Rb2TlGaCl6 (P4/mmm)

Rb2TlGaCl6 was built from Cs2TlInCl6 (P4/mmm; itself made from CsPbI3 by substitution) by replacing In by Sc, then replacing Cs by Rb, then replacing Sc by Ga.

The geometry is from r2SCAN (VASP, 500 eV cutoff) under symmetry constraints. Values from PBEsol (VASP) and the machine-learned potential PET-OMat-S follow a separate relaxation.

Computing times, on virtual CPUs of a shared Intel Xeon server
Method | k-points | One run
r2SCAN (VASP) | 6×6×3 | not given
r2SCAN (GPAW) | 6×6×3 | 8.7 min on 8 CPUs
PBEsol (VASP) | 6×6×3 | not given
TPSS (VASP) | 6×6×3 | not given
PET-OMat-S | n/a | under 1 s on 1 CPU
One run is the wall time to compute the 10-atom cell from scratch, at fixed geometry with those k-points, plus any analysis of its bands, orbitals and charges, which differs between methods.

A machine-learned potential finds that this structure, once disturbed, distorts and gains at least 47 meV per atom. The density of states is a broadened average over interpolated bands, and can be 20% or more from the value at the Fermi level itself.

data_Rb2TlGaCl6
_symmetry_space_group_name_H-M 'P4/mmm'
_symmetry_Int_Tables_number 123
_cell_length_a 5.423
_cell_length_b 5.423
_cell_length_c 10.373
_cell_angle_alpha 90
_cell_angle_beta 90
_cell_angle_gamma 90
loop_
_atom_site_label
_atom_site_fract_x
_atom_site_fract_y
_atom_site_fract_z
Cl1 0 0.5 0
Cl2 0 0 0.2197
Cl3 0 0.5 0.5
Ga1 0 0 0
Rb1 0.5 0.5 0.2517
Tl1 0 0 0.5

Property | Method and value
Formation energy (eV/atom) | r2SCAN gives −1.499, PBEsol gives −1.332, PET-OMat-S gives −1.467
Volume per atom (Å³) | r2SCAN gives 30.51, PBEsol gives 29.57, PET-OMat-S gives 31.53
Bulk modulus (GPa) | PET-OMat-S gives 21
Density of states at E_F (states/eV per atom) | r2SCAN gives 0.16, PBEsol gives 0.18

It has no band gap in r2SCAN, and the states at the Fermi level are mainly Cl p, Ga s and Tl s.

At 0 K, PET-OMat-S finds it unstable, with imaginary vibration at the zone centre (down to 138i cm⁻¹).